Relaxed structures: Ti2Pd

In Ti2Pd, one Pd atom in 9 was replaced by Al, Ge or Mo. All runs used one cell of 27 atoms, in which the atoms and the lattice relaxed.

Al substituting for Pd in Ti2Pd (I4/mmm), 1 in 9, relaxed in r2SCAN:
{"group": "I4/mmm", "cell": {"a": 9.257, "c": 10.115}, "sites": [["Al", "2a", 0, 0, 0], ["Pd", "8h", 0.1702, 0.1702, 0.5], ["Pd", "8i", 0, 0.3137, 0], ["Ti", "4e", 0, 0, 0.3433], ["Ti", "16m", 0.1657, 0.1657, 0.1711], ["Ti", "16n", 0, 0.3368, 0.3403]]}

Al substituting for Pd in Ti2Pd (I4/mmm), 1 in 9, relaxed in PBEsol:
{"group": "I4/mmm", "cell": {"a": 9.206, "c": 9.983}, "sites": [["Al", "2a", 0, 0, 0], ["Pd", "8h", 0.1726, 0.1726, 0.5], ["Pd", "8i", 0, 0.3122, 0], ["Ti", "4e", 0, 0, 0.346], ["Ti", "16m", 0.1651, 0.1651, 0.1727], ["Ti", "16n", 0, 0.3371, 0.3409]]}

Al substituting for Pd in Ti2Pd (I4/mmm), 1 in 9, relaxed in HSE06:
{"group": "I4/mmm", "cell": {"a": 9.142, "c": 10.334}, "sites": [["Al", "2a", 0, 0, 0], ["Pd", "8h", 0.1704, 0.1704, 0.5], ["Pd", "8i", 0, 0.3126, 0], ["Ti", "4e", 0, 0, 0.345], ["Ti", "16m", 0.1651, 0.1651, 0.1728], ["Ti", "16n", 0, 0.3369, 0.3394]]}

Ge substituting for Pd in Ti2Pd (I4/mmm), 1 in 9, relaxed in r2SCAN:
{"group": "I4/mmm", "cell": {"a": 9.332, "c": 9.907}, "sites": [["Ge", "2a", 0, 0, 0], ["Pd", "8h", 0.1629, 0.1629, 0.5], ["Pd", "8i", 0, 0.3394, 0], ["Ti", "4e", 0, 0, 0.3305], ["Ti", "16m", 0.1679, 0.1679, 0.1613], ["Ti", "16n", 0, 0.332, 0.3345]]}

Ge substituting for Pd in Ti2Pd (I4/mmm), 1 in 9, relaxed in PBEsol:
{"group": "I4/mmm", "cell": {"a": 9.311, "c": 9.708}, "sites": [["Ge", "2a", 0, 0, 0], ["Pd", "8h", 0.1614, 0.1614, 0.5], ["Pd", "8i", 0, 0.3424, 0], ["Ti", "4e", 0, 0, 0.3271], ["Ti", "16m", 0.1684, 0.1684, 0.1597], ["Ti", "16n", 0, 0.3312, 0.3335]]}

Ge substituting for Pd in Ti2Pd (I4/mmm), 1 in 9, relaxed in HSE06:
{"group": "I4/mmm", "cell": {"a": 9.195, "c": 10.179}, "sites": [["Ge", "2a", 0, 0, 0], ["Pd", "8h", 0.165, 0.165, 0.5], ["Pd", "8i", 0, 0.3312, 0], ["Ti", "4e", 0, 0, 0.3359], ["Ti", "16m", 0.1671, 0.1671, 0.1657], ["Ti", "16n", 0, 0.3336, 0.3354]]}

Mo substituting for Pd in Ti2Pd (I4/mmm), 1 in 9, relaxed in r2SCAN:
{"group": "I4/mmm", "cell": {"a": 9.301, "c": 9.925}, "sites": [["Mo", "2a", 0, 0, 0], ["Pd", "8h", 0.1661, 0.1661, 0.5], ["Pd", "8i", 0, 0.338, 0], ["Ti", "4e", 0, 0, 0.3347], ["Ti", "16m", 0.1651, 0.1651, 0.1622], ["Ti", "16n", 0, 0.3331, 0.3356]]}

Mo substituting for Pd in Ti2Pd (I4/mmm), 1 in 9, relaxed in PBEsol:
{"group": "I4/mmm", "cell": {"a": 9.248, "c": 9.789}, "sites": [["Mo", "2a", 0, 0, 0], ["Pd", "8h", 0.1666, 0.1666, 0.5], ["Pd", "8i", 0, 0.3372, 0], ["Ti", "4e", 0, 0, 0.3349], ["Ti", "16m", 0.1652, 0.1652, 0.1627], ["Ti", "16n", 0, 0.3332, 0.3354]]}

Mo substituting for Pd in Ti2Pd (I4/mmm), 1 in 9, relaxed in HSE06:
{"group": "I4/mmm", "cell": {"a": 9.219, "c": 10.051}, "sites": [["Mo", "2a", 0, 0, 0], ["Pd", "8h", 0.1654, 0.1654, 0.5], ["Pd", "8i", 0, 0.3389, 0], ["Ti", "4e", 0, 0, 0.3329], ["Ti", "16m", 0.1647, 0.1647, 0.1625], ["Ti", "16n", 0, 0.3331, 0.3348]]}
